Relaxed structures: CrN

Shear strain was applied to CrN between [110] and [001]. The strain is the decrease of the right angle between them, in hundredths of a radian. Only the atoms relaxed in the strained cells.

CrN (I4/mmm), +0.75% shear strain between [110] and [001], spin-polarized, relaxed in PBE (GPAW):
{"group": "C2/m", "cell": {"a": 4.119, "b": 4.147, "c": 2.912, "beta": 134.59}, "sites": [["Cr", "2a", 0, 0, 0], ["N", "2b", 0, 0.5, 0]]}

CrN (I4/mmm), +0.75% shear strain between [110] and [001], spin-polarized, relaxed in PBEsol (VASP):
{"group": "C2/m", "cell": {"a": 4.069, "b": 4.087, "c": 2.873, "beta": 134.66}, "sites": [["Cr", "2a", 0, 0, 0], ["N", "2b", 0, 0.5, 0]]}

CrN (I4/mmm), +0.75% shear strain between [110] and [001], spin-polarized, relaxed in r2SCAN (VASP):
{"group": "C2/m", "cell": {"a": 4.143, "b": 4.168, "c": 2.928, "beta": 134.61}, "sites": [["Cr", "2a", 0, 0, 0], ["N", "2b", 0, 0.5, 0]]}

CrN (I4/mmm), +1.5% shear strain between [110] and [001], spin-polarized, relaxed in PBE (GPAW):
{"group": "C2/m", "cell": {"a": 4.119, "b": 4.147, "c": 2.901, "beta": 134.38}, "sites": [["Cr", "2a", 0, 0, 0], ["N", "2b", 0, 0.5, 0]]}

CrN (I4/mmm), +1.5% shear strain between [110] and [001], spin-polarized, relaxed in PBEsol (VASP):
{"group": "C2/m", "cell": {"a": 4.069, "b": 4.087, "c": 2.862, "beta": 134.44}, "sites": [["Cr", "2a", 0, 0, 0], ["N", "2b", 0, 0.5, 0]]}

CrN (I4/mmm), +1.5% shear strain between [110] and [001], spin-polarized, relaxed in r2SCAN (VASP):
{"group": "C2/m", "cell": {"a": 4.143, "b": 4.168, "c": 2.916, "beta": 134.4}, "sites": [["Cr", "2a", 0, 0, 0], ["N", "2b", 0, 0.5, 0]]}

CrN (I4/mmm), +2.25% shear strain between [110] and [001], spin-polarized, relaxed in PBE (GPAW):
{"group": "C2/m", "cell": {"a": 4.119, "b": 4.147, "c": 2.89, "beta": 134.16}, "sites": [["Cr", "2a", 0, 0, 0], ["N", "2b", 0, 0.5, 0]]}

CrN (I4/mmm), +2.25% shear strain between [110] and [001], spin-polarized, relaxed in PBEsol (VASP):
{"group": "C2/m", "cell": {"a": 4.069, "b": 4.087, "c": 2.851, "beta": 134.23}, "sites": [["Cr", "2a", 0, 0, 0], ["N", "2b", 0, 0.5, 0]]}

CrN (I4/mmm), +2.25% shear strain between [110] and [001], spin-polarized, relaxed in r2SCAN (VASP):
{"group": "C2/m", "cell": {"a": 4.143, "b": 4.168, "c": 2.905, "beta": 134.18}, "sites": [["Cr", "2a", 0, 0, 0], ["N", "2b", 0, 0.5, 0]]}
